ZrWAl6 (C2/m)

The starting structure is that of TaAl3 (I4/mmm), with Ta replaced by equal parts of Zr and W in one ordered arrangement.

VASP relaxed the cell in PBEsol, with PBE PAW potentials (Al, Zr_sv, W_sv), a 450 eV cutoff, Gaussian smearing of 0.1 eV. That geometry also served for r2SCAN (VASP). A copy was also relaxed with the machine-learned potential SevenNet-l3i5.

Computing times, on virtual CPUs of a shared server
Method | k-points | One run
PBEsol (VASP) | 10×10×5 | 2.9 min on 1 CPU
r2SCAN (VASP) | 10×10×5 | 4.8 min on 2 CPUs
SevenNet-l3i5 | n/a | under 1 s on 1 CPU
One run is the wall time to compute the 8-atom cell from scratch, at fixed geometry with those k-points, plus any analysis of its bands, orbitals and charges, which differs between methods.

The density of states is a broadened average over interpolated bands, and can be 20% or more from the value at the Fermi level itself.

Monoclinic, C2/m (No. 12), with a = 9.396 Å, b = 3.844 Å, c = 7.700 Å, β = 113.9°
Al 4i (0.496, 0, 0.256), 4i (0.249, 0, 0.378), 4i (0.751, 0, 0.131)
Zr 2a (0, 0, 0)
W 2c (0, 0, 1/2)

At 0 K, SevenNet-l3i5 finds no imaginary vibration in a supercell of 64 atoms.

Property | PBEsol | SevenNet-l3i5 | r2SCAN
Formation energy (eV/atom) | −0.313 | −0.361 | n/a
Volume per atom (Å³) | 15.89 | 16.18 | n/a
Bulk modulus (GPa) | n/a | 128 | n/a
Density of states at E_F (states/eV per atom) | 0.28 | n/a | 0.21

It has no band gap in PBEsol, and the states at the Fermi level are mainly W d and Zr d. The force field EAM has no result, as it relaxes the parent to another structure.